Computed properties of In5GaPSbAs4 (Cm)

This crystal was derived from In5GaPSb5 (Cm; itself made from InSb by substitution) by replacing 80% of the Sb by As in an ordered pattern.

VASP relaxed the cell in PBE, with PBE PAW potentials (P, Ga_d, As, In_d, Sb), a 450 eV cutoff, Gaussian smearing of 0.02 eV. A copy was also relaxed with the machine-learned potential SevenNet-l3i5.

Computing times, on virtual CPUs of a shared server
Method | k-points | One run
PBE (VASP) | 6×6×2 | 2.8 min on 4 CPUs
HSE06 (VASP) | 3×3×1 | 30 min on 4 CPUs
SevenNet-l3i5 | n/a | under 1 s on 1 CPU
One run is the wall time to compute the 12-atom cell from scratch, at fixed geometry with those k-points, plus any analysis of its bands, orbitals and charges, which differs between methods.

The formation energy's elemental references include orthorhombic P.

Formation energy (eV/atom): PBE gives −0.206, SevenNet-l3i5 gives −0.217
Volume per atom (Å³): PBE gives 29.13, SevenNet-l3i5 gives 29.16
Bulk modulus (GPa): SevenNet-l3i5 gives 47

It has no band gap in PBE. mBJ in the program VASP has no result, as it failed a test of convergence.

At 0 K, SevenNet-l3i5 finds no imaginary vibration in a supercell of 48 atoms. Its PBE energy of mixing from In5GaPSb5 and In5GaPAs5 in the Cm structure is +15 meV/atom.

The crystal is monoclinic (Cm). Its primitive cell in extended XYZ format, in Å:
12
Lattice="7.2029 -2.1747 -0.0053 7.2029 2.1747 -0.0053 -5.2465 0 11.1603" pbc="T T T"
P 0.033 0 5.248
Ga 1.3 0 7.334
In 9.012 0 11.114
In -2.562 0 5.621
In 7.844 0 3.874
In 3.95 0 1.993
In 5.305 0 9.08
As 3.796 0 6.906
As 10.468 0 3.345
As 6.549 0 1.474
As 7.934 0 8.603
Sb -2.607 0 10.678

Ga has 3 As at 2.53 to 2.58 and 1 P at 2.44 Å.